Relaxed structures: Ga3N2As

In Ga3N2As, every Ga atom was replaced by Al or In. Each began in the structure of Ga3N2As, and the atoms and the lattice relaxed within its symmetry.

Ga3N2As (P63mc), relaxed in r2SCAN (our DFT code):
{"group": "P6_3mc", "cell": {"a": 3.431, "c": 17.3}, "sites": [["As", "2b", "1/3", "2/3", 0.1215], ["Ga", "2b", "1/3", "2/3", 0.3344], ["Ga", "2b", "1/3", "2/3", 0.6899], ["Ga", "2b", "1/3", "2/3", 0.9791], ["N", "2b", "1/3", "2/3", 0.4477], ["N", "2b", "1/3", "2/3", 0.8025]]}

Ga3N2As (P63mc), relaxed in LDA (VASP):
{"group": "P6_3mc", "cell": {"a": 3.388, "c": 17.217}, "sites": [["As", "2b", "1/3", "2/3", 0.1207], ["Ga", "2b", "1/3", "2/3", 0.3345], ["Ga", "2b", "1/3", "2/3", 0.6906], ["Ga", "2b", "1/3", "2/3", 0.9788], ["N", "2b", "1/3", "2/3", 0.4476], ["N", "2b", "1/3", "2/3", 0.8028]]}

Al3N2As (P63mc), relaxed in PBEsol (our DFT code):
{"group": "P6_3mc", "cell": {"a": 3.352, "c": 17.001}, "sites": [["Al", "2b", "1/3", "2/3", 0.3346], ["Al", "2b", "1/3", "2/3", 0.6941], ["Al", "2b", "1/3", "2/3", 0.9743], ["As", "2b", "1/3", "2/3", 0.1196], ["N", "2b", "1/3", "2/3", 0.4464], ["N", "2b", "1/3", "2/3", 0.8059]]}

Al3N2As (P63mc), relaxed in LDA (VASP):
{"group": "P6_3mc", "cell": {"a": 3.329, "c": 16.916}, "sites": [["Al", "2b", "1/3", "2/3", 0.3347], ["Al", "2b", "1/3", "2/3", 0.6943], ["Al", "2b", "1/3", "2/3", 0.9744], ["As", "2b", "1/3", "2/3", 0.1194], ["N", "2b", "1/3", "2/3", 0.4464], ["N", "2b", "1/3", "2/3", 0.8059]]}

In3N2As (P63mc), relaxed in r2SCAN (our DFT code):
{"group": "P6_3mc", "cell": {"a": 3.754, "c": 18.945}, "sites": [["As", "2b", "1/3", "2/3", 0.1203], ["In", "2b", "1/3", "2/3", 0.3342], ["In", "2b", "1/3", "2/3", 0.689], ["In", "2b", "1/3", "2/3", 0.9794], ["N", "2b", "1/3", "2/3", 0.4488], ["N", "2b", "1/3", "2/3", 0.8033]]}

In3N2As (P63mc), relaxed in PBEsol (our DFT code):
{"group": "P6_3mc", "cell": {"a": 3.732, "c": 18.969}, "sites": [["As", "2b", "1/3", "2/3", 0.1197], ["In", "2b", "1/3", "2/3", 0.3343], ["In", "2b", "1/3", "2/3", 0.6897], ["In", "2b", "1/3", "2/3", 0.9791], ["N", "2b", "1/3", "2/3", 0.4489], ["N", "2b", "1/3", "2/3", 0.8033]]}

In3N2As (P63mc), relaxed in LDA (VASP):
{"group": "P6_3mc", "cell": {"a": 3.699, "c": 18.821}, "sites": [["As", "2b", "1/3", "2/3", 0.1195], ["In", "2b", "1/3", "2/3", 0.3343], ["In", "2b", "1/3", "2/3", 0.6897], ["In", "2b", "1/3", "2/3", 0.9792], ["N", "2b", "1/3", "2/3", 0.449], ["N", "2b", "1/3", "2/3", 0.8033]]}

Al3N2As (P63mc), held on the lattice of Ga3N2As, relaxed in r2SCAN (our DFT code):
{"group": "P6_3mc", "cell": {"a": 3.428, "c": 17.334}, "sites": [["Al", "2b", "1/3", "2/3", 0.3349], ["Al", "2b", "1/3", "2/3", 0.6928], ["Al", "2b", "1/3", "2/3", 0.9757], ["As", "2b", "1/3", "2/3", 0.1219], ["N", "2b", "1/3", "2/3", 0.4457], ["N", "2b", "1/3", "2/3", 0.8041]]}

Al3N2As (P63mc), held on the lattice of Ga3N2As, relaxed in PBEsol (our DFT code):
{"group": "P6_3mc", "cell": {"a": 3.41, "c": 17.428}, "sites": [["Al", "2b", "1/3", "2/3", 0.3348], ["Al", "2b", "1/3", "2/3", 0.6941], ["Al", "2b", "1/3", "2/3", 0.9746], ["As", "2b", "1/3", "2/3", 0.121], ["N", "2b", "1/3", "2/3", 0.4456], ["N", "2b", "1/3", "2/3", 0.8049]]}

Al3N2As (P63mc), held on the lattice of Ga3N2As, relaxed in LDA (VASP):
{"group": "P6_3mc", "cell": {"a": 3.382, "c": 17.284}, "sites": [["Al", "2b", "1/3", "2/3", 0.3348], ["Al", "2b", "1/3", "2/3", 0.6942], ["Al", "2b", "1/3", "2/3", 0.9746], ["As", "2b", "1/3", "2/3", 0.1207], ["N", "2b", "1/3", "2/3", 0.4456], ["N", "2b", "1/3", "2/3", 0.8051]]}
